Computed properties of Fe2Co2PtNi (P6/mmm)

Fe2Co2PtNi was built from Co4PtNi (P6/mmm) by making a 2 + 2 superlattice of Co and Fe (0001) planes.

VASP relaxed the cell in PBEsol, with PBE PAW potentials (Fe, Co, Ni, Pt), a 450 eV cutoff, Gaussian smearing of 0.1 eV. That geometry also served for r2SCAN-L (VASP).

Computing times, on virtual CPUs of a shared AMD EPYC server
Method | k-points | One run
PBEsol (VASP) | 10×10×4 | not given
r2SCAN-L (VASP) | 10×10×4 | not given
r2SCAN (Quantum ESPRESSO) | 10×10×4 | 55 min on 16 CPUs
PBEsol+DMFT (w2dynamics) | 14×14×4 | not given
One run is the wall time to compute the 12-atom cell from scratch, at fixed geometry with those k-points, plus any analysis of its bands, orbitals and charges, which differs between methods. DMFT's k-points and times are for primitive cells, which can have fewer atoms, and one run covers its bands and all the iterations of its loop.

A machine-learned potential finds that this structure, once disturbed, distorts and gains at least 21 meV per atom. In a related crystal, the magnetocrystalline anisotropy (positive for an easy axis) still moved with levels on about a quarter more k-points along each axis than its usual fine mesh. The anisotropy is the energy with the spins across an axis, as a mean over such directions, less that with them along it. Here that axis is the crystal's main axis of symmetry. It is the spin-orbit part alone, with no dipolar or shape energy, for a perfectly ordered crystal at 0 K, from the magnetic force theorem on a finer k-mesh than the one listed (in the first method, 19×19×7). In tests on 17 metals, PBEsol gave the measured sign for 16, but came within a factor of two for only 10. r2SCAN-L is an orbital-free form of r2SCAN, which takes the density's Laplacian in place of the kinetic energy density. Bulk Fe2Co2PtNi (2 + 2 superlattice) was computed with parallel spins. At its relaxed geometry under PBEsol, one antiparallel start ends about 155 meV per magnetic atom higher, and no other order was tried.

The crystal is hexagonal (P6/mmm). Its primitive cell in extended XYZ format, in Å:
12
Lattice="4.0096 0 0 -2.0048 3.4724 0 0 0 9.905" pbc="T T T"
Fe 2.005 1.157 1.201
Fe 0 2.315 3.751
Fe 0 2.315 1.201
Fe 2.005 1.157 3.751
Co 2.005 1.157 6.125
Co 0 2.315 8.732
Co 0 2.315 6.125
Co 2.005 1.157 8.732
Ni 0 0 9.887
Ni 0 0 4.97
Pt 0 0 2.476
Pt 0 0 7.429

Property | PBEsol | r2SCAN-L
Formation energy (eV/atom) | 0.029 | n/a
Spin moment per atom (μB) | 1.46 | 1.60
Volume per atom (Å³) | 11.49 | n/a
Magnetocrystalline anisotropy (positive for an easy axis), in meV/atom | −0.387 | n/a

It has no band gap in PBEsol, and the states at the Fermi level are mainly Fe d and Co d. Dynamical mean-field theory (PBEsol+DMFT in w2dynamics; U = 7.3 eV and J = 0.88 eV on Co d; U = 6.6 eV and J = 0.82 eV on Fe d; U = 8.5 eV and J = 0.93 eV on Ni d) describes the paramagnet at 600 K. Such results depend on U and J. The paramagnet is a bad metal, in which d electrons of Fe scatter too strongly to form quasiparticles, so it has no mass enhancement. It has unscreened d moments of up to 1.8 μB.

In PBEsol it is unstable against its elements.